Relaxed structures: RuSbS

Films of RuSbS with (001) faces were cut to different thicknesses. Each has the bulk's composition, and bare surfaces. Indices refer to the conventional cell of the ordered crystal (P21/c). The in-plane lattice was held at the bulk's, and all atoms relaxed.

The (001) surface of RuSbS (P21/c), 5.7 Å film, relaxed in PBEsol (VASP):
12
Lattice="6.1766 0 0 0 6.1077 0 0 0 17.2545" pbc="T T F"
S 0.388 4.742 6.638
Sb 3.511 3.473 7.013
Sb 4.864 0.428 7.323
Ru 2.357 5.673 7.422
S 1.717 1.749 7.555
Ru 5.862 2.818 7.902
Ru 1.904 3.289 9.353
S 6.049 4.359 9.7
Ru 5.409 0.434 9.832
Sb 2.902 5.679 9.931
Sb 4.255 2.635 10.241
S 1.201 1.365 10.616

The (001) surface of RuSbS (P21/c), 8.6 Å film, relaxed in PBEsol (VASP):
18
Lattice="6.1766 0 0 0 6.1077 0 0 0 20.1268" pbc="T T F"
Sb 3.846 3.899 6.655
S 0.616 5.282 6.872
Ru 2.68 0.033 7.04
S 2.033 2.206 7.522
Ru 6.111 3.211 7.574
Sb 5.077 0.81 7.792
Sb 2.682 5.284 9.424
Ru 1.597 2.954 9.75
S 5.666 3.868 9.673
Ru 5.021 6.008 10.377
S 0.952 0.815 10.454
Sb 3.936 2.231 10.703
Sb 1.541 3.864 12.334
Ru 0.507 0.157 12.553
S 4.586 5.26 12.605
Ru 3.939 3.087 13.087
S 6.002 2.228 13.255
Sb 2.773 0.845 13.472

The (001) surface of RuSbS (P21/c), 11.5 Å film, relaxed in PBEsol (VASP):
24
Lattice="6.1766 0 0 0 6.1077 0 0 0 22.9991" pbc="T T F"
Sb 3.855 3.9 6.633
S 0.62 5.289 6.871
Ru 2.688 0.041 7.019
S 2.042 2.217 7.52
Ru 6.115 3.214 7.576
Sb 5.08 0.814 7.81
Sb 2.677 5.3 9.411
S 5.66 3.878 9.665
Ru 1.598 2.953 9.753
Ru 5.018 6.027 10.37
S 0.961 0.817 10.47
Sb 3.953 2.262 10.756
Sb 1.518 3.846 12.243
S 4.511 5.291 12.529
Ru 0.453 0.081 12.629
Ru 3.873 3.154 13.246
S 5.988 2.23 13.335
Sb 2.795 0.808 13.588
Sb 0.391 5.294 15.189
Ru 5.533 2.894 15.424
S 3.429 3.89 15.479
Ru 2.783 6.067 15.98
S 4.852 0.819 16.128
Sb 1.617 2.208 16.366
